Relaxed structures: CrMnCoSi

Films of CrMnCoSi with (110) faces were cut to different thicknesses. Each has the bulk's composition, and bare surfaces. The in-plane lattice was held at the bulk's, and all atoms relaxed.

CrMnCoSi (F-43m), spin-polarized, relaxed in r2SCAN (doubtful):
{"group": "F-43m", "cell": {"a": 5.825}, "sites": [["Co", "4b", 0, 0, 0.5], ["Cr", "4a", 0, 0, 0], ["Mn", "4c", 0.25, 0.25, 0.25], ["Si", "4d", 0.25, 0.25, 0.75]]}

The (110) surface of CrMnCoSi (F-43m), 4.0 Å film, spin-polarized, relaxed in PBEsol (doubtful):
8
Lattice="5.5938 0 0 0 3.9554 0 0 0 14.9777" pbc="T T F"
Si 1.3 0 6.428
Mn 4.258 0 6.404
Cr 2.745 1.978 6.468
Co 0.087 1.978 6.657
Co 2.884 0 8.321
Cr 5.542 0 8.51
Si 4.097 1.978 8.55
Mn 1.461 1.978 8.574

The (110) surface of CrMnCoSi (F-43m), 4.0 Å film, spin-polarized, relaxed in r2SCAN (doubtful):
8
Lattice="5.7209 0 0 0 4.0453 0 0 0 14.9777" pbc="T T F"
Mn 4.554 0 6.134
Cr 2.671 2.023 6.291
Si 1.235 0 6.631
Co 0.121 2.023 6.889
Co 2.982 0 8.088
Si 4.096 2.023 8.347
Cr 5.531 0 8.687
Mn 1.693 2.023 8.844

The (110) surface of CrMnCoSi (F-43m), 5.9 Å film, spin-polarized, relaxed in PBEsol (doubtful):
12
Lattice="5.5938 0 0 0 3.9554 0 0 0 16.9554" pbc="T T F"
Si 1.309 0 6.426
Mn 4.209 0 6.481
Cr 2.774 1.978 6.451
Co 0.055 1.978 6.582
Cr 0.004 0 8.478
Co 2.822 0 8.478
Mn 1.453 1.978 8.478
Si 4.199 1.978 8.478
Co 0.055 1.978 10.374
Si 1.309 0 10.529
Mn 4.209 0 10.475
Cr 2.774 1.978 10.504

The (110) surface of CrMnCoSi (F-43m), 5.9 Å film, spin-polarized, relaxed in r2SCAN (doubtful):
12
Lattice="5.7209 0 0 0 4.0453 0 0 0 16.9554" pbc="T T F"
Mn 4.554 0 5.884
Cr 2.815 2.023 6.325
Si 1.338 0 6.577
Co 0.052 2.023 6.655
Co 2.84 0 8.478
Cr 5.497 0 8.478
Mn 1.45 2.023 8.478
Si 4.159 2.023 8.478
Co 0.052 2.023 10.301
Si 1.338 0 10.379
Cr 2.815 2.023 10.631
Mn 4.554 0 11.072

The (110) surface of CrMnCoSi (F-43m), 7.9 Å film, spin-polarized, relaxed in PBEsol (doubtful):
16
Lattice="5.5938 0 0 0 3.9554 0 0 0 18.9331" pbc="T T F"
Si 1.305 0 6.42
Mn 4.209 0 6.47
Cr 2.758 1.978 6.477
Co 0.057 1.978 6.582
Co 2.812 0 8.431
Cr 0.012 0 8.463
Mn 1.419 1.978 8.518
Si 4.21 1.978 8.485
Si 1.413 0 10.448
Mn 4.215 0 10.415
Co 0.015 1.978 10.503
Cr 2.808 1.978 10.47
Co 2.854 0 12.351
Cr 5.555 0 12.456
Mn 1.412 1.978 12.464
Si 4.102 1.978 12.513
